Relaxed structures: Sn3S4Se2

Biaxial strain was applied to Sn3S4Se2 in the (001) plane. Positive strain is tensile. Indices refer to the conventional cell of the ordered crystal (Cm). On the hexagonal axes of the simpler crystal in which S and Se aren't told apart, (001) is of the type {0001}. The atoms and the rest of the lattice relaxed, so that the only stress is the imposed one.

Sn3S4Se2 (Cm), -0.75% biaxial strain in the (001) plane, relaxed in PBE+D3(BJ) (VASP):
{"group": "Cm", "cell": {"a": 19.193, "b": 3.699, "c": 5.926, "beta": 90.05}, "sites": [["S", "2a", 0.0562, 0.5, 0.2578], ["S", "2a", 0.1105, 0, 0.7582], ["S", "2a", 0.2221, 0, 0.2534], ["S", "2a", 0.3887, 0.5, 0.2536], ["Se", "2a", 0.2765, 0.5, 0.7286], ["Se", "2a", 0.446, 0, 0.7319], ["Sn", "2a", 0.0011, 0, 0.0082], ["Sn", "2a", 0.1658, 0.5, 0.0044], ["Sn", "2a", 0.3331, 0, 0.004]]}

Sn3S4Se2 (Cm), -1.5% biaxial strain in the (001) plane, relaxed in PBE+D3(BJ) (VASP):
{"group": "Cm", "cell": {"a": 19.048, "b": 3.671, "c": 5.965, "beta": 90.05}, "sites": [["S", "2a", 0.0562, 0.5, 0.2579], ["S", "2a", 0.1105, 0, 0.7583], ["S", "2a", 0.2221, 0, 0.2532], ["S", "2a", 0.3887, 0.5, 0.2535], ["Se", "2a", 0.2765, 0.5, 0.7286], ["Se", "2a", 0.4461, 0, 0.7321], ["Sn", "2a", 0.0011, 0, 0.0085], ["Sn", "2a", 0.1658, 0.5, 0.0042], ["Sn", "2a", 0.3331, 0, 0.0037]]}

Sn3S4Se2 (Cm), -2.25% biaxial strain in the (001) plane, relaxed in PBE+D3(BJ) (VASP):
{"group": "Cm", "cell": {"a": 18.903, "b": 3.643, "c": 6.002, "beta": 90.06}, "sites": [["S", "2a", 0.0562, 0.5, 0.258], ["S", "2a", 0.1104, 0, 0.7584], ["S", "2a", 0.2222, 0, 0.2531], ["S", "2a", 0.3886, 0.5, 0.2535], ["Se", "2a", 0.2764, 0.5, 0.7284], ["Se", "2a", 0.4461, 0, 0.7322], ["Sn", "2a", 0.001, 0, 0.0089], ["Sn", "2a", 0.1659, 0.5, 0.0042], ["Sn", "2a", 0.3331, 0, 0.0034]]}

Sn3S4Se2 (Cm), -2.25% biaxial strain in the (001) plane, other dimensions held, relaxed in PBE+D3(BJ) (VASP):
{"group": "Cm", "cell": {"a": 18.903, "b": 3.643, "c": 5.885, "beta": 90.03}, "sites": [["S", "2a", 0.0564, 0.5, 0.2624], ["S", "2a", 0.1104, 0, 0.7533], ["S", "2a", 0.2219, 0, 0.2571], ["S", "2a", 0.3886, 0.5, 0.2584], ["Se", "2a", 0.2766, 0.5, 0.7239], ["Se", "2a", 0.4461, 0, 0.7282], ["Sn", "2a", 0.0011, 0, 0.0093], ["Sn", "2a", 0.1658, 0.5, 0.0033], ["Sn", "2a", 0.3331, 0, 0.0041]]}
